Relaxed structures: Nb2CS2

A uniaxial stress strained Nb2CS2 along [11-20]. Positive strain is tensile. The atoms and the rest of the lattice relaxed, so that the only stress is the imposed one.

Nb2CS2 (R-3m), relaxed in r2SCAN+D3(BJ) (VASP):
{"group": "R-3m", "cell": {"a": 3.277, "c": 25.454}, "sites": [["C", "3a", 0, 0, 0], ["Nb", "6c", 0, 0, 0.38], ["S", "6c", 0, 0, 0.2233]]}

Nb2CS2 (R-3m), relaxed in rev-vdW-DF2 (VASP):
{"group": "R-3m", "cell": {"a": 3.271, "c": 25.544}, "sites": [["C", "3a", 0, 0, 0], ["Nb", "6c", 0, 0, 0.3799], ["S", "6c", 0, 0, 0.2228]]}

Nb2CS2 (R-3m), -1.6% uniaxial strain along [11-20], relaxed in r2SCAN+D3(BJ) (VASP):
{"group": "C2/m", "cell": {"a": 5.694, "b": 3.224, "c": 8.745, "beta": 102.92}, "sites": [["C", "2a", 0, 0, 0], ["Nb", "4i", 0.1187, 0.5, 0.8599], ["S", "4i", 0.2225, 0, 0.6698]]}

Nb2CS2 (R-3m), -1.6% uniaxial strain along [11-20], relaxed in rev-vdW-DF2 (VASP):
{"group": "C2/m", "cell": {"a": 5.683, "b": 3.218, "c": 8.781, "beta": 102.85}, "sites": [["C", "2a", 0, 0, 0], ["Nb", "4i", 0.1191, 0.5, 0.8604], ["S", "4i", 0.2219, 0, 0.6684]]}

Nb2CS2 (R-3m), -0.8% uniaxial strain along [11-20], relaxed in r2SCAN+D3(BJ) (VASP):
{"group": "C2/m", "cell": {"a": 5.685, "b": 3.25, "c": 8.718, "beta": 102.74}, "sites": [["C", "2a", 0, 0, 0], ["Nb", "4i", 0.1193, 0.5, 0.8599], ["S", "4i", 0.2229, 0, 0.6699]]}

Nb2CS2 (R-3m), -0.8% uniaxial strain along [11-20], relaxed in rev-vdW-DF2 (VASP):
{"group": "C2/m", "cell": {"a": 5.674, "b": 3.244, "c": 8.75, "beta": 102.67}, "sites": [["C", "2a", 0, 0, 0], ["Nb", "4i", 0.1196, 0.5, 0.8603], ["S", "4i", 0.2224, 0, 0.6683]]}

Nb2CS2 (R-3m), +0.8% uniaxial strain along [11-20], relaxed in r2SCAN+D3(BJ) (VASP):
{"group": "C2/m", "cell": {"a": 5.666, "b": 3.303, "c": 8.665, "beta": 102.4}, "sites": [["C", "2a", 0, 0, 0], ["Nb", "4i", 0.1207, 0.5, 0.8598], ["S", "4i", 0.2236, 0, 0.6699]]}

Nb2CS2 (R-3m), +0.8% uniaxial strain along [11-20], relaxed in rev-vdW-DF2 (VASP):
{"group": "C2/m", "cell": {"a": 5.656, "b": 3.297, "c": 8.692, "beta": 102.34}, "sites": [["C", "2a", 0, 0, 0], ["Nb", "4i", 0.1206, 0.5, 0.8601], ["S", "4i", 0.2232, 0, 0.6682]]}

Nb2CS2 (R-3m), +1.6% uniaxial strain along [11-20], relaxed in r2SCAN+D3(BJ) (VASP):
{"group": "C2/m", "cell": {"a": 5.656, "b": 3.329, "c": 8.64, "beta": 102.24}, "sites": [["C", "2a", 0, 0, 0], ["Nb", "4i", 0.1214, 0.5, 0.8597], ["S", "4i", 0.224, 0, 0.6699]]}

Nb2CS2 (R-3m), +1.6% uniaxial strain along [11-20], relaxed in rev-vdW-DF2 (VASP):
{"group": "C2/m", "cell": {"a": 5.647, "b": 3.323, "c": 8.663, "beta": 102.17}, "sites": [["C", "2a", 0, 0, 0], ["Nb", "4i", 0.1212, 0.5, 0.86], ["S", "4i", 0.2236, 0, 0.6682]]}

Nb2CS2 (R-3m), +1.6% uniaxial strain along [11-20], other dimensions held, relaxed in r2SCAN+D3(BJ) (VASP):
{"group": "C2/m", "cell": {"a": 5.675, "b": 3.329, "c": 8.693, "beta": 102.57}, "sites": [["C", "2a", 0, 0, 0], ["Nb", "4i", 0.1204, 0.5, 0.8604], ["S", "4i", 0.222, 0, 0.6717]]}

Nb2CS2 (R-3m), +1.6% uniaxial strain along [11-20], other dimensions held, relaxed in rev-vdW-DF2 (VASP):
{"group": "C2/m", "cell": {"a": 5.665, "b": 3.323, "c": 8.721, "beta": 102.51}, "sites": [["C", "2a", 0, 0, 0], ["Nb", "4i", 0.1202, 0.5, 0.8609], ["S", "4i", 0.2216, 0, 0.6701]]}
